PbZn4Te2Se3 (Cm)

PbZn4Te2Se3 was modelled from PbCd4Te5 (Imm2) by replacing 60% of the Te by Se in an ordered pattern, then replacing Cd by Zn.

Our DFT code relaxed the cell in PBEsol, with our DFT code's soft PAW datasets, plane waves to 420 eV, Gaussian smearing of 0.02 eV. That geometry also served for G0W0@PBEsol (VASP). A copy was also relaxed with the hybrid HSEsol+SOC (our DFT code).

Computing times, on virtual CPUs of a shared AMD EPYC server
Method | k-points | One run
PBEsol (our DFT code) | 6×4×6 | 1.9 min on 1 CPU
r2SCAN (our DFT code) | 6×4×6 | 96 s on 1 CPU
HSEsol+SOC (our DFT code) | 4×3×4 | 3.5 min on 16 CPUs
HSE06 (our DFT code) | 4×3×4 | 2.3 min on 2 CPUs
G0W0@PBEsol (VASP) | 3×2×3 | not given
evGW@r2SCAN (VASP) | 2×2×2 | not given
One run is the wall time to compute the 10-atom cell from scratch, at fixed geometry with those k-points, plus any analysis of its bands, orbitals and charges, which differs between methods. Semilocal runs correct the energies, forces and stresses of HSEsol+SOC (our DFT code) and HSE06 (our DFT code) for a coarse k-mesh, and a single run's time leaves them out.

The G0W0@PBEsol k-mesh misses a band edge, which was reached by a step of 0.39 eV along the PBEsol bands. HSEsol is HSE06's screened hybrid on PBEsol in place of PBE.

The crystal is monoclinic (Cm). Its primitive cell in extended XYZ format, in Å:
10
Lattice="-4.2007 0 0 0 -0.3014 -6.1187 2.1003 -10.5624 -3.6029" pbc="T T T"
Zn -2.1 -6.283 -3.273
Zn 0 -4.569 -6.631
Zn -2.1 -2.272 -3.29
Zn 0 -8.43 -6.418
Se 0 -10.503 -7.729
Se 0 -2.428 -2.08
Se 0 -6.593 -8.025
Te -2.1 -8.407 -4.857
Te -2.1 -4.303 -5.043
Pb 0 -0.757 -5.833

Property | PBEsol | G0W0@PBEsol | HSEsol+SOC
Band gap (eV) | 1.30 | 1.82 | 1.70
Formation energy (eV/atom) | −0.453 | n/a | n/a
Volume per atom (Å³) | 26.69 | n/a | 26.72
Mean static permittivity | 12.9 | n/a | n/a

In PBEsol the gap is indirect; the valence edge is mainly Se p and Te p. evGW@r2SCAN tends to overestimate gaps. The self-consistent evGW@r2SCAN in the program VASP gives a band gap of 1.95 eV. The machine-learned potential PET-MAD-S 1.6 disagrees on the formation energy, giving −0.645 eV/atom. The hybrid HSE06 in our DFT code disagrees on the formation energy, giving −0.641 eV/atom. mBEEF in the program VASP has no result, as its relaxation didn't settle in 14 steps.

At 0 K, PBEsol finds no imaginary vibration at the zone centre.